Magnetic moments of NdFeSn4 (I4/mcm)

The starting structure is that of MgRuSn4 (I4/mcm), with Mg replaced by Nd, and Ru replaced by Fe.

VASP relaxed the atoms and the lattice in PBE, with PBE PAW potentials (Fe_pv, Sn_d, Nd_3), a 520 eV cutoff, Gaussian smearing of 0.1 eV and 6×6×6 k-points along the computed cell's own vectors. The spins are collinear and spin–orbit coupling is left out, so no moment has an orbital part. An atom's moment is the part within a sphere round it, so the atoms' moments needn't add up to the cell's. In a test, such moments on V to Ni lay typically 0.2 to 0.4 μB from measured ordered moments. In a test, a search of spin orders like the one below ended with antiparallel spins for three in four known antiferromagnets, and with parallel ones for seven in eight ferromagnets.

Computing times, on virtual CPUs of a shared Intel Xeon server
Method | k-points | Work | Runs | Total CPU time
PBE (VASP) | 6×6×6 | 1 cell of 12 atoms, relaxed | 10 | 7.9 h
A total includes any relaxation, mostly from another method's geometry, and further runs for band edges, spin states, other properties or references, whose cells and meshes can differ.

The atoms moved far, or the cell changed much in shape, as it relaxed. So its bonds may not be those of the starting structure. The 4f electrons of Nd are frozen in the core, as in Nd³⁺, so no computed moment includes theirs. By Hund's rules the free ion has 3.27 μB, from spin and orbit together, and a crystal's field can lower that. The PBE formation energy is against the pure elements, each relaxed by the same method, and has no fitted corrections. In a test on known compounds, such values lay typically 0.05 eV per atom from measured enthalpies, and over 0.18 in one case of ten. It doesn't show whether the crystal is stable against other compounds.

Property | Method and value
Net spin moment of the 12-atom cell, without the 4f electrons of Nd | PBE gives 0.00 μB
Formation energy | PBE gives −0.209 eV/atom
Volume | PBE gives 24.94 Å³ per atom

In PBE the state given has antiparallel spins that cancel, and no gap or one of under 0.1 eV. Its spins started with sizes of 3 μB on Fe. The crystal was first relaxed from a start with parallel spins, and two other patterns of signs were then tried at that geometry. The lower lay 14 meV per atom of Fe below the first state, so it was relaxed in its turn and is the one given. The first had parallel spins, with a net moment of 2.31 μB for this cell. An order that wasn't tried may lie lower. The relaxation kept the symmetry of the atoms and their starting spins. Any distortions of under 0.02 Å were then averaged out.

The crystal is tetragonal (I4/mcm). Its 12-atom cell in POSCAR format:
NdFeSn4
1.0
-3.2966 3.2966 6.8838
3.2966 -3.2966 6.8838
3.2966 3.2966 -6.8838
Fe Sn Nd
2 8 2
Direct
0.75 0.75 0
0.25 0.25 0
0.6764 0.5108 0.5
0.5108 0.0108 0.8345
0.1764 0.6764 0.1655
0.8236 0.3236 0.8345
0.4892 0.9892 0.1655
0.3236 0.4892 0.5
0.9892 0.8236 0.5
0.0108 0.1764 0.5
0.5 0.5 0
0 0 0

Spin moments in μB, without the 4f electrons of Nd, in the same order of atoms:
PBE: 1.68 −1.68 0.00 0.00 0.00 0.00 0.00 0.00 0.00 0.00 0.00 0.00